KAuAl2O4 (P-6m2)

KAuAl2O4 was modelled from KYO2 (P63/mmc) by replacing Y by Al, then making a 1 + 1 superlattice of K and Au (0001) planes (on the ordered crystal's own axes).

r2SCAN: meta-GGA DFT (VASP), gave the structure
HSE06: hybrid DFT (VASP), at the r2SCAN geometry
PBEsol: plane-wave DFT (VASP), relaxed for itself

Computing times, on virtual CPUs of a shared Intel Xeon server
Method | k-points | One run
r2SCAN (VASP) | 16×16×4 | not given
r2SCAN (GPAW) | 16×16×4 | 5.9 min on 8 CPUs
PBEsol (VASP) | 16×16×4 | not given
SCAN (GPAW) | 16×16×4 | 3.9 min on 6 CPUs
HLE17 (VASP) | 16×16×4 | not given
HSEsol (VASP) | 6×6×2 | not given
HSE06 (VASP) | 9×9×2 | not given
RPA@r2SCAN (VASP) | n/a | not given
One run is the wall time to compute the 8-atom cell from scratch, at fixed geometry with those k-points, plus any analysis of its bands, orbitals and charges, which differs between methods. Semilocal runs correct the energies, forces and stresses of HSEsol (VASP) for a coarse k-mesh, and a single run's time leaves them out. The RPA's time for a cell covers about twenty starts of its program, on the primitive cell and several k-meshes, which count as one run.

A machine-learned potential finds that this structure, once disturbed, distorts and gains at least 147 meV per atom.

The crystal is hexagonal (P-6m2). Its primitive cell in POSCAR format:
KAuAl2O4
1.0
2.8854 0 0
-1.4427 2.4989 0
0 0 12.161
O Au K Al
4 1 1 2
Direct
0.3333 0.6667 0.5848
0.6667 0.3333 0.4249
0.6667 0.3333 0.0751
0.3333 0.6667 0.9152
0.3333 0.6667 0.25
0.6667 0.3333 0.75
0 0 0.9978
0 0 0.5022

Al has 6 O at 1.91 to 1.95 Å.

At 0 K, the machine-learned potential MACE-MPA-0 finds it unstable, with imaginary vibration at the zone centre (down to 55i cm⁻¹). The RPA's numerical error is about 5 meV per atom in a crystal with a clear gap and 15 in one without, or at times three times that, so it doesn't resolve smaller differences. In RPA@r2SCAN (VASP), at the r2SCAN geometry, this crystal's formation energy from the elements is −2.248 eV/atom.

Band gap (eV): r2SCAN gives 1.34, HSE06 gives 2.21, PBEsol gives 1.07
Formation energy (eV/atom): r2SCAN gives −2.240, PBEsol gives −2.070
Volume per atom (Å³): r2SCAN gives 10.96, PBEsol gives 10.91
Harmonic-mean electron mass (m_e): r2SCAN gives 0.947, PBEsol gives 0.731

In r2SCAN the gap is indirect; the valence edge is mainly O p and Au d; the conduction edge is mainly O p, Au s and Au d.